Relaxed structures: SrIn2Bi

Films of SrIn2Bi with (100) faces were cut to different thicknesses. Each has the bulk's composition, and bare surfaces. Indices refer to the conventional cell of the ordered crystal (Pmmn). The in-plane lattice was held at the bulk's, and all atoms relaxed.

SrIn2Bi (Pmmn), relaxed in r2SCAN+SOC:
{"group": "Pmmn", "origin": 2, "cell": {"a": 4.813, "b": 6.761, "c": 7.885}, "sites": [["Bi", "2b", 0.25, 0.75, 0.8343], ["In", "4e", 0.25, 0.0199, 0.3821], ["Sr", "2a", 0.25, 0.25, 0.8565]]}

The (100) surface of SrIn2Bi (Pmmn), 4.9 Å film, relaxed in r2SCAN:
8
Lattice="6.7555 0 0 0 7.9825 0 0 0 15.4327" pbc="T T F"
In 1.64 4.134 5.712
In 5.115 4.134 5.712
Sr 3.378 1.421 7.353
Bi 0 1.982 7.669
Bi 3.378 6.001 7.763
Sr 0 6.562 8.08
In 1.737 3.849 9.721
In 5.018 3.849 9.721

The (100) surface of SrIn2Bi (Pmmn), 4.9 Å film, relaxed in PBEsol:
8
Lattice="6.6362 0 0 0 7.5824 0 0 0 15.4327" pbc="T T F"
In 1.624 4.224 5.793
In 5.012 4.224 5.793
Sr 3.318 1.346 7.004
Bi 0 1.845 7.352
Bi 3.318 5.737 8.081
Sr 0 6.237 8.429
In 1.694 3.358 9.639
In 4.942 3.358 9.639

The (100) surface of SrIn2Bi (Pmmn), 7.3 Å film, relaxed in r2SCAN:
12
Lattice="6.7555 0 0 0 7.9825 0 0 0 17.8653" pbc="T T F"
Sr 3.378 1.409 6.115
Bi 0 1.82 6.342
In 1.66 4.644 7.088
In 5.095 4.644 7.088
In 1.674 2.285 8.933
In 5.081 2.285 8.933
Sr 0 7.132 8.933
Bi 3.378 7.554 8.933
In 1.66 4.644 10.777
In 5.095 4.644 10.777
Bi 0 1.82 11.524
Sr 3.378 1.409 11.75

The (100) surface of SrIn2Bi (Pmmn), 7.3 Å film, relaxed in PBEsol:
12
Lattice="6.6362 0 0 0 7.5824 0 0 0 17.8653" pbc="T T F"
Sr 3.318 1.167 6.155
Bi 0 1.665 6.377
In 1.634 4.507 6.95
In 5.002 4.507 6.95
In 1.675 2.292 8.933
In 4.961 2.292 8.933
Sr 0 6.796 8.933
Bi 3.318 6.999 8.933
In 1.634 4.507 10.915
In 5.002 4.507 10.915
Bi 0 1.665 11.488
Sr 3.318 1.167 11.71

The (100) surface of SrIn2Bi (Pmmn), 9.7 Å film, relaxed in r2SCAN+SOC:
16
Lattice="6.7587 0 0 0 7.8899 0 0 0 20.298" pbc="T T F"
Bi 0 1.511 6.375
Sr 3.379 1.239 6.608
In 1.622 4.43 6.591
In 5.137 4.43 6.591
Sr 0 6.937 8.703
Bi 3.379 6.592 8.92
In 1.583 2.831 9.161
In 5.176 2.831 9.161
In 1.797 5.059 11.137
In 4.962 5.059 11.137
Bi 0 1.297 11.378
Sr 3.379 0.953 11.595
In 1.758 3.46 13.707
In 5.001 3.46 13.707
Sr 0 6.651 13.69
Bi 3.379 6.379 13.923
